Relaxed structures: PbRu3O8

One point defect at a time was put into PbRu3O8: O vacancy (next to 1 O, 1 Pb and 2 Ru); O interstitial. The perfect cell has 24 atoms. Its lattice was held, and the atoms relaxed.

PbRu3O8 (Cmmm), relaxed in PBE (Quantum ESPRESSO):
{"group": "Cmmm", "cell": {"a": 6.57, "b": 6.687, "c": 6.407}, "sites": [["O", "4i", 0, 0.1697, 0], ["O", "4j", 0, 0.1992, 0.5], ["O", "8o", 0.2057, 0.5, 0.2784], ["Pb", "2b", 0, 0.5, 0], ["Ru", "2c", 0, 0.5, 0.5], ["Ru", "4k", 0, 0, 0.2601]]}

A neutral O vacancy (next to 1 O, 1 Pb and 2 Ru) in PbRu3O8 (Cmmm), 24-atom cell, relaxed in PBE (Quantum ESPRESSO):
{"group": "Imm2", "cell": {"a": 6.57, "b": 12.815, "c": 6.687}, "sites": [["O", "2a", 0, 0, 0.888], ["O", "2b", 0, 0.5, 0.1709], ["O", "2b", 0, 0.5, 0.8298], ["O", "4d", 0, 0.2522, 0.2035], ["O", "4d", 0, 0.2525, 0.8025], ["O", "8e", 0.2027, 0.1327, 0.5027], ["O", "8e", 0.2037, 0.3583, 0.5065], ["Pb", "2a", 0, 0, 0.3794], ["Pb", "2b", 0, 0.5, 0.4971], ["Ru", "4d", 0, 0.137, 0.9988], ["Ru", "4d", 0, 0.2462, 0.5066], ["Ru", "4d", 0, 0.3725, 0.003]]}

A neutral O interstitial in PbRu3O8 (Cmmm), 24-atom cell, relaxed in PBE (Quantum ESPRESSO):
25
Lattice="0 6.57 0 6.6874 0 0 -3.3437 -3.285 -6.4074" pbc="T T T"
O -2.236 -3.234 -6.392
Pb -0.024 -3.234 -6.392
O 2.191 -3.234 -6.392
Pb -3.058 0.051 -6.392
O -0.928 0.051 -6.392
O 1.38 0.508 -5.816
Ru 3.303 3.326 -4.746
O -0.024 -1.857 -4.589
O 3.313 -1.315 -4.631
Ru -0.017 0.096 -4.59
O 3.386 1.411 -4.584
O -0.121 2.032 -4.547
O -1.434 0.032 -3.151
Ru 3.297 0.02 -3.199
Ru -0.047 3.367 -3.178
O 1.91 3.355 -3.226
O 4.651 3.36 -3.244
O 1.307 0.028 -3.133
O 3.222 1.356 -1.83
O 0.042 1.977 -1.793
Ru 3.327 3.292 -1.787
O 3.32 5.245 -1.788
O -0.03 4.702 -1.746
Ru -0.041 0.061 -1.631
O 4.724 2.879 -0.561
